Relaxed structures: HgGeSe2

Films of HgGeSe2 with (100) faces were cut to different thicknesses. Each has the bulk's composition, and bare surfaces. Indices refer to the conventional cell of the ordered crystal (Pmn21). The in-plane lattice was held at the bulk's, and all atoms relaxed.

The (100) surface of HgGeSe2 (Pmn21), 7.8 Å film, relaxed in PBEsol (GPAW):
16
Lattice="10.5552 0 0 0 4.5194 0 0 0 18.8735" pbc="T T F"
Se 2.196 2.886 5.89
Se 9.032 3.725 6.275
Hg 6.602 3.249 6.922
Ge 4.061 3.223 7.205
Hg 0.727 1.979 7.856
Ge 9.203 0.501 8.25
Se 3.53 0.889 8.525
Se 6.869 1.125 8.662
Se 1.591 3.395 10.212
Se 8.807 3.631 10.349
Ge 3.926 4.018 10.624
Hg 6.005 2.541 11.017
Ge 9.339 1.296 11.668
Hg 1.325 1.271 11.951
Se 3.755 0.794 12.598
Se 7.473 1.633 12.983
